Crystal record: Au3In4Sb2 (Immm)

The starting structure is that of AuIn2 (Fm-3m), with 1/3 of the In replaced by Sb in one ordered arrangement.

The geometry is from r2SCAN (our DFT code, 500 eV cutoff) under symmetry constraints. Values from PBEsol (our DFT code) and the machine-learned potential PET-OMat-S follow a separate relaxation.

Computing times, on virtual CPUs of a shared AMD EPYC server
Method | k-points | One run
r2SCAN (our DFT code) | 7×7×7 | 1.8 min on 1 CPU
r2SCAN (VASP) | 7×7×7 | not given
PBEsol (our DFT code) | 7×7×7 | 73 s on 1 CPU
HSE06 (our DFT code) | 7×7×7 | 2.7 min on 16 CPUs
HISS (our DFT code) | 7×7×7 | 72 s on 16 CPUs
PET-OMat-S | n/a | under 1 s on 1 CPU
One run is the wall time to compute the 9-atom cell from scratch, at fixed geometry with those k-points, plus any analysis of its bands, orbitals and charges, which differs between methods.

The density of states is a broadened average over interpolated bands, and can be 20% or more from the value at the Fermi level itself.

The crystal is orthorhombic (Immm). Its primitive cell in JSON:
{"lattice_angstrom": [[0.0, -4.6892, 0.0], [-4.7264, 0.0, 0.0], [2.3632, -2.3446, -10.0251]], "species": ["In", "In", "In", "In", "Sb", "Sb", "Au", "Au", "Au"], "fractional": [[0.7479, 0.7521, 0.5042], [0.2521, 0.2479, 0.4958], [0.4155, 0.0845, 0.1689], [0.5845, 0.9155, 0.8311], [0.9129, 0.5871, 0.1742], [0.0871, 0.4129, 0.8258], [0.0, 0.0, 0.0], [0.3295, 0.6705, 0.341], [0.6705, 0.3295, 0.659]]}

Property | Method and value
Formation energy (eV/atom) | r2SCAN gives −0.170, PBEsol gives −0.153, PET-OMat-S gives −0.156
Volume per atom (Å³) | r2SCAN gives 24.69, PBEsol gives 24.18, PET-OMat-S gives 25.80
Bulk modulus (GPa) | PBEsol gives 76, PET-OMat-S gives 55
Density of states at E_F (states/eV per atom) | r2SCAN gives 0.27, PBEsol gives 0.29

It has no band gap in r2SCAN. It has none in HSE06 or HISS either. With 9×9×9 k-points in place of 7×7×7, r2SCAN gives a density of states at E_F of 0.31 states/eV per atom.

At 0 K, PBEsol finds no imaginary vibration at the zone centre, though PET-OMat-S finds a vibration that is very soft or unstable.